Relaxed structures: Sb2Se2Te

A uniaxial stress strained Sb2Se2Te along [0001]. Positive strain is tensile. The atoms and the rest of the lattice relaxed, so that the only stress is the imposed one.

Sb2Se2Te (R3m), relaxed in optB86b-vdW (VASP):
{"group": "R3m", "cell": {"a": 4.141, "c": 29.063}, "sites": [["Sb", "3a", 0, 0, 0.0026], ["Sb", "3a", 0, 0, 0.2097], ["Se", "3a", 0, 0, 0.6051], ["Se", "3a", 0, 0, 0.8235], ["Te", "3a", 0, 0, 0.3974]]}

Sb2Se2Te (R3m), -1% uniaxial strain along [0001], relaxed in r2SCAN+D3(BJ) (our DFT code):
{"group": "R3m", "cell": {"a": 4.121, "c": 29.232}, "sites": [["Sb", "3a", 0, 0, 0.0017], ["Sb", "3a", 0, 0, 0.2104], ["Se", "3a", 0, 0, 0.6052], ["Se", "3a", 0, 0, 0.8259], ["Te", "3a", 0, 0, 0.3951]]}

Sb2Se2Te (R3m), -1% uniaxial strain along [0001], relaxed in rVV10 (our DFT code):
{"group": "R3m", "cell": {"a": 4.227, "c": 29.019}, "sites": [["Sb", "3a", 0, 0, 0.0036], ["Sb", "3a", 0, 0, 0.2089], ["Se", "3a", 0, 0, 0.6049], ["Se", "3a", 0, 0, 0.8229], ["Te", "3a", 0, 0, 0.398]]}

Sb2Se2Te (R3m), -1% uniaxial strain along [0001], relaxed in optB86b-vdW (VASP):
{"group": "R3m", "cell": {"a": 4.151, "c": 28.769}, "sites": [["Sb", "3a", 0, 0, 0.0029], ["Sb", "3a", 0, 0, 0.2094], ["Se", "3a", 0, 0, 0.605], ["Se", "3a", 0, 0, 0.8229], ["Te", "3a", 0, 0, 0.3981]]}

Sb2Se2Te (R3m), -1% uniaxial strain along [0001], relaxed in HSE06+D3(BJ) (our DFT code):
{"group": "R3m", "cell": {"a": 4.06, "c": 28.16}, "sites": [["Sb", "3a", 0, 0, 0.0032], ["Sb", "3a", 0, 0, 0.2092], ["Se", "3a", 0, 0, 0.605], ["Se", "3a", 0, 0, 0.8225], ["Te", "3a", 0, 0, 0.3984]]}

Sb2Se2Te (R3m), -1% uniaxial strain along [0001], relaxed in LDA (CP2K):
{"group": "R3m", "cell": {"a": 4.109, "c": 27.993}, "sites": [["Sb", "3a", 0, 0, 0.0034], ["Sb", "3a", 0, 0, 0.209], ["Se", "3a", 0, 0, 0.6049], ["Se", "3a", 0, 0, 0.8215], ["Te", "3a", 0, 0, 0.3995]]}

Sb2Se2Te (R3m), -2% uniaxial strain along [0001], relaxed in r2SCAN+D3(BJ) (our DFT code):
{"group": "R3m", "cell": {"a": 4.129, "c": 28.937}, "sites": [["Sb", "3a", 0, 0, 0.7898], ["Sb", "3a", 0, 0, 0.998], ["Se", "3a", 0, 0, 0.1748], ["Se", "3a", 0, 0, 0.3949], ["Te", "3a", 0, 0, 0.6042]]}

Sb2Se2Te (R3m), -2% uniaxial strain along [0001], relaxed in rVV10 (our DFT code):
{"group": "R3m", "cell": {"a": 4.237, "c": 28.726}, "sites": [["Sb", "3a", 0, 0, 0.0038], ["Sb", "3a", 0, 0, 0.2087], ["Se", "3a", 0, 0, 0.6049], ["Se", "3a", 0, 0, 0.8223], ["Te", "3a", 0, 0, 0.3986]]}

Sb2Se2Te (R3m), -2% uniaxial strain along [0001], relaxed in optB86b-vdW (VASP):
{"group": "R3m", "cell": {"a": 4.161, "c": 28.478}, "sites": [["Sb", "3a", 0, 0, 0.0032], ["Sb", "3a", 0, 0, 0.2092], ["Se", "3a", 0, 0, 0.6049], ["Se", "3a", 0, 0, 0.8223], ["Te", "3a", 0, 0, 0.3987]]}

Sb2Se2Te (R3m), -2% uniaxial strain along [0001], relaxed in HSE06+D3(BJ) (our DFT code):
{"group": "R3m", "cell": {"a": 4.071, "c": 27.875}, "sites": [["Sb", "3a", 0, 0, 0.0034], ["Sb", "3a", 0, 0, 0.209], ["Se", "3a", 0, 0, 0.6049], ["Se", "3a", 0, 0, 0.8221], ["Te", "3a", 0, 0, 0.3989]]}

Sb2Se2Te (R3m), -2% uniaxial strain along [0001], relaxed in LDA (CP2K):
{"group": "R3m", "cell": {"a": 4.121, "c": 27.71}, "sites": [["Sb", "3a", 0, 0, 0.0037], ["Sb", "3a", 0, 0, 0.2088], ["Se", "3a", 0, 0, 0.6048], ["Se", "3a", 0, 0, 0.821], ["Te", "3a", 0, 0, 0.4]]}

Sb2Se2Te (R3m), -3% uniaxial strain along [0001], relaxed in r2SCAN+D3(BJ) (our DFT code):
{"group": "R3m", "cell": {"a": 4.139, "c": 28.641}, "sites": [["Sb", "3a", 0, 0, 0.0023], ["Sb", "3a", 0, 0, 0.2099], ["Se", "3a", 0, 0, 0.605], ["Se", "3a", 0, 0, 0.8246], ["Te", "3a", 0, 0, 0.3964]]}

Sb2Se2Te (R3m), -3% uniaxial strain along [0001], relaxed in rVV10 (our DFT code):
{"group": "R3m", "cell": {"a": 4.25, "c": 28.433}, "sites": [["Sb", "3a", 0, 0, 0.0041], ["Sb", "3a", 0, 0, 0.2085], ["Se", "3a", 0, 0, 0.6048], ["Se", "3a", 0, 0, 0.8219], ["Te", "3a", 0, 0, 0.3991]]}

Sb2Se2Te (R3m), -3% uniaxial strain along [0001], relaxed in optB86b-vdW (VASP):
{"group": "R3m", "cell": {"a": 4.173, "c": 28.187}, "sites": [["Sb", "3a", 0, 0, 0.791], ["Sb", "3a", 0, 0, 0.9966], ["Se", "3a", 0, 0, 0.1782], ["Se", "3a", 0, 0, 0.3951], ["Te", "3a", 0, 0, 0.6008]]}

Sb2Se2Te (R3m), -3% uniaxial strain along [0001], relaxed in HSE06+D3(BJ) (our DFT code):
{"group": "R3m", "cell": {"a": 4.082, "c": 27.591}, "sites": [["Sb", "3a", 0, 0, 0.0036], ["Sb", "3a", 0, 0, 0.2089], ["Se", "3a", 0, 0, 0.6048], ["Se", "3a", 0, 0, 0.8216], ["Te", "3a", 0, 0, 0.3994]]}

Sb2Se2Te (R3m), -3% uniaxial strain along [0001], relaxed in LDA (CP2K):
{"group": "R3m", "cell": {"a": 4.133, "c": 27.427}, "sites": [["Sb", "3a", 0, 0, 0.0038], ["Sb", "3a", 0, 0, 0.2086], ["Se", "3a", 0, 0, 0.6047], ["Se", "3a", 0, 0, 0.8206], ["Te", "3a", 0, 0, 0.4005]]}

Sb2Se2Te (R3m), -3% uniaxial strain along [0001], other dimensions held, relaxed in r2SCAN+D3(BJ) (our DFT code):
{"group": "R3m", "cell": {"a": 4.113, "c": 28.641}, "sites": [["Sb", "3a", 0, 0, 0.0025], ["Sb", "3a", 0, 0, 0.2098], ["Se", "3a", 0, 0, 0.605], ["Se", "3a", 0, 0, 0.8242], ["Te", "3a", 0, 0, 0.3969]]}

Sb2Se2Te (R3m), -3% uniaxial strain along [0001], other dimensions held, relaxed in rVV10 (our DFT code):
{"group": "R3m", "cell": {"a": 4.215, "c": 28.433}, "sites": [["Sb", "3a", 0, 0, 0.7916], ["Sb", "3a", 0, 0, 0.9958], ["Se", "3a", 0, 0, 0.1786], ["Se", "3a", 0, 0, 0.3952], ["Te", "3a", 0, 0, 0.6005]]}

Sb2Se2Te (R3m), -3% uniaxial strain along [0001], other dimensions held, relaxed in optB86b-vdW (VASP):
{"group": "R3m", "cell": {"a": 4.141, "c": 28.187}, "sites": [["Sb", "3a", 0, 0, 0.7912], ["Sb", "3a", 0, 0, 0.9964], ["Se", "3a", 0, 0, 0.1787], ["Se", "3a", 0, 0, 0.3951], ["Te", "3a", 0, 0, 0.6003]]}

Sb2Se2Te (R3m), -3% uniaxial strain along [0001], other dimensions held, relaxed in HSE06+D3(BJ) (our DFT code):
{"group": "R3m", "cell": {"a": 4.05, "c": 27.591}, "sites": [["Sb", "3a", 0, 0, 0.7913], ["Sb", "3a", 0, 0, 0.9962], ["Se", "3a", 0, 0, 0.1789], ["Se", "3a", 0, 0, 0.3952], ["Te", "3a", 0, 0, 0.6001]]}

Sb2Se2Te (R3m), -3% uniaxial strain along [0001], other dimensions held, relaxed in LDA (CP2K):
{"group": "R3m", "cell": {"a": 4.099, "c": 27.427}, "sites": [["Sb", "3a", 0, 0, 0.004], ["Sb", "3a", 0, 0, 0.2085], ["Se", "3a", 0, 0, 0.6047], ["Se", "3a", 0, 0, 0.8201], ["Te", "3a", 0, 0, 0.401]]}
